Relaxed structures: Sr4MgZn3

One point defect at a time was put into Sr4MgZn3: Zn vacancy (7-fold site); Mg-on-Sr antisite (next to 7 Zn). The perfect cell has 32 atoms. Its lattice was held, and the atoms relaxed.

Sr4MgZn3 (Pmm2), relaxed in r2SCAN:
{"group": "Pmm2", "cell": {"a": 4.698, "b": 4.778, "c": 11.915}, "sites": [["Mg", "1a", 0, 0, 0.6903], ["Sr", "1a", 0, 0, 0.002], ["Sr", "1b", 0, 0.5, 0.4779], ["Sr", "1c", 0.5, 0, 0.2758], ["Sr", "1d", 0.5, 0.5, 0.7864], ["Zn", "1b", 0, 0.5, 0.1876], ["Zn", "1c", 0.5, 0, 0.5672], ["Zn", "1d", 0.5, 0.5, 0.0874]]}

Sr4MgZn3 (Pmm2), relaxed in PBEsol:
{"group": "Pmm2", "cell": {"a": 4.62, "b": 4.665, "c": 11.88}, "sites": [["Mg", "1a", 0, 0, 0.6921], ["Sr", "1a", 0, 0, 0.0018], ["Sr", "1b", 0, 0.5, 0.4777], ["Sr", "1c", 0.5, 0, 0.2754], ["Sr", "1d", 0.5, 0.5, 0.7881], ["Zn", "1b", 0, 0.5, 0.1898], ["Zn", "1c", 0.5, 0, 0.5652], ["Zn", "1d", 0.5, 0.5, 0.0844]]}

Sr4MgZn3 (Pmm2), relaxed in r2SCAN+rVV10:
{"group": "Pmm2", "cell": {"a": 4.687, "b": 4.731, "c": 11.853}, "sites": [["Mg", "1a", 0, 0, 0.6905], ["Sr", "1a", 0, 0, 0.0021], ["Sr", "1b", 0, 0.5, 0.4769], ["Sr", "1c", 0.5, 0, 0.2758], ["Sr", "1d", 0.5, 0.5, 0.7876], ["Zn", "1b", 0, 0.5, 0.188], ["Zn", "1c", 0.5, 0, 0.5667], ["Zn", "1d", 0.5, 0.5, 0.0868]]}

A neutral Zn vacancy (7-fold site) in Sr4MgZn3 (Pmm2), 32-atom cell, relaxed in r2SCAN:
{"group": "Fmm2", "cell": {"a": 9.557, "b": 18.791, "c": 23.831}, "sites": [["Mg", "8c", 0, 0.1106, 0.7828], ["Mg", "8c", 0, 0.1272, 0.2801], ["Sr", "4a", 0, 0, 0.4877], ["Sr", "4a", 0, 0, 0.9877], ["Sr", "8b", 0.25, 0.25, 0.2347], ["Sr", "8c", 0, 0.1247, 0.6251], ["Sr", "8c", 0, 0.1273, 0.1228], ["Sr", "8c", 0, 0.2479, 0.9873], ["Sr", "8d", 0.2358, 0, 0.2266], ["Sr", "16e", 0.2407, 0.1269, 0.3865], ["Zn", "4a", 0, 0, 0.3401], ["Zn", "8b", 0.25, 0.25, 0.0816], ["Zn", "8c", 0, 0.2419, 0.8412], ["Zn", "8d", 0.2479, 0, 0.0803], ["Zn", "16e", 0.2478, 0.1248, 0.5307]]}

A neutral Zn vacancy (7-fold site) in Sr4MgZn3 (Pmm2), 32-atom cell, relaxed in PBEsol:
{"group": "Fmm2", "cell": {"a": 9.33, "b": 18.479, "c": 23.76}, "sites": [["Mg", "8c", 0, 0.1063, 0.217], ["Mg", "8c", 0, 0.1274, 0.7208], ["Sr", "4a", 0, 0, 0.012], ["Sr", "4a", 0, 0, 0.5118], ["Sr", "8b", 0.25, 0.25, 0.2656], ["Sr", "8c", 0, 0.1244, 0.3745], ["Sr", "8c", 0, 0.1279, 0.8774], ["Sr", "8c", 0, 0.2479, 0.0126], ["Sr", "8d", 0.2327, 0, 0.7751], ["Sr", "16e", 0.2404, 0.1267, 0.6134], ["Zn", "4a", 0, 0, 0.6591], ["Zn", "8b", 0.25, 0.25, 0.4169], ["Zn", "8c", 0, 0.241, 0.1586], ["Zn", "8d", 0.2476, 0, 0.9182], ["Zn", "16e", 0.2475, 0.1249, 0.4703]]}

A neutral Mg-on-Sr antisite (next to 7 Zn) in Sr4MgZn3 (Pmm2), 32-atom cell, relaxed in r2SCAN:
{"group": "Fmm2", "cell": {"a": 9.557, "b": 18.791, "c": 23.831}, "sites": [["Mg", "4a", 0, 0, 0.9942], ["Mg", "8c", 0, 0.1248, 0.778], ["Mg", "8c", 0, 0.1248, 0.2838], ["Sr", "4a", 0, 0, 0.4878], ["Sr", "8b", 0.25, 0.25, 0.2326], ["Sr", "8c", 0, 0.1238, 0.1218], ["Sr", "8c", 0, 0.1248, 0.6218], ["Sr", "8c", 0, 0.2478, 0.4858], ["Sr", "8d", 0.2488, 0, 0.2317], ["Sr", "16e", 0.2372, 0.1186, 0.8898], ["Zn", "4a", 0, 0, 0.3437], ["Zn", "4a", 0, 0, 0.842], ["Zn", "8b", 0.25, 0.25, 0.08], ["Zn", "8c", 0, 0.2486, 0.8417], ["Zn", "8d", 0.2357, 0, 0.0754], ["Zn", "16e", 0.2464, 0.1238, 0.0299]]}

A neutral Mg-on-Sr antisite (next to 7 Zn) in Sr4MgZn3 (Pmm2), 32-atom cell, relaxed in PBEsol:
{"group": "Fmm2", "cell": {"a": 9.33, "b": 18.479, "c": 23.76}, "sites": [["Mg", "4a", 0, 0, 0.0072], ["Mg", "8c", 0, 0.1245, 0.7179], ["Mg", "8c", 0, 0.1247, 0.2224], ["Sr", "4a", 0, 0, 0.5121], ["Sr", "8b", 0.25, 0.25, 0.2685], ["Sr", "8c", 0, 0.1241, 0.8775], ["Sr", "8c", 0, 0.1246, 0.3783], ["Sr", "8c", 0, 0.2477, 0.5137], ["Sr", "8d", 0.2495, 0, 0.7695], ["Sr", "16e", 0.2386, 0.1192, 0.1104], ["Zn", "4a", 0, 0, 0.1562], ["Zn", "4a", 0, 0, 0.6554], ["Zn", "8b", 0.25, 0.25, 0.4183], ["Zn", "8c", 0, 0.2493, 0.1571], ["Zn", "8d", 0.2357, 0, 0.9222], ["Zn", "16e", 0.2436, 0.1233, 0.9716]]}

A neutral Mg-on-Sr antisite (next to 7 Zn) in Sr4MgZn3 (Pmm2), 32-atom cell, relaxed in r2SCAN+rVV10:
{"group": "Fmm2", "cell": {"a": 9.463, "b": 18.75, "c": 23.706}, "sites": [["Mg", "4a", 0, 0, 0.9931], ["Mg", "8c", 0, 0.1245, 0.7781], ["Mg", "8c", 0, 0.1248, 0.2833], ["Sr", "4a", 0, 0, 0.4879], ["Sr", "8b", 0.25, 0.25, 0.232], ["Sr", "8c", 0, 0.1239, 0.1219], ["Sr", "8c", 0, 0.1247, 0.6217], ["Sr", "8c", 0, 0.2478, 0.4858], ["Sr", "8d", 0.2489, 0, 0.2309], ["Sr", "16e", 0.2381, 0.1188, 0.8901], ["Zn", "4a", 0, 0, 0.3437], ["Zn", "4a", 0, 0, 0.8435], ["Zn", "8b", 0.25, 0.25, 0.0804], ["Zn", "8c", 0, 0.2488, 0.8419], ["Zn", "8d", 0.2353, 0, 0.0758], ["Zn", "16e", 0.246, 0.1237, 0.0297]]}
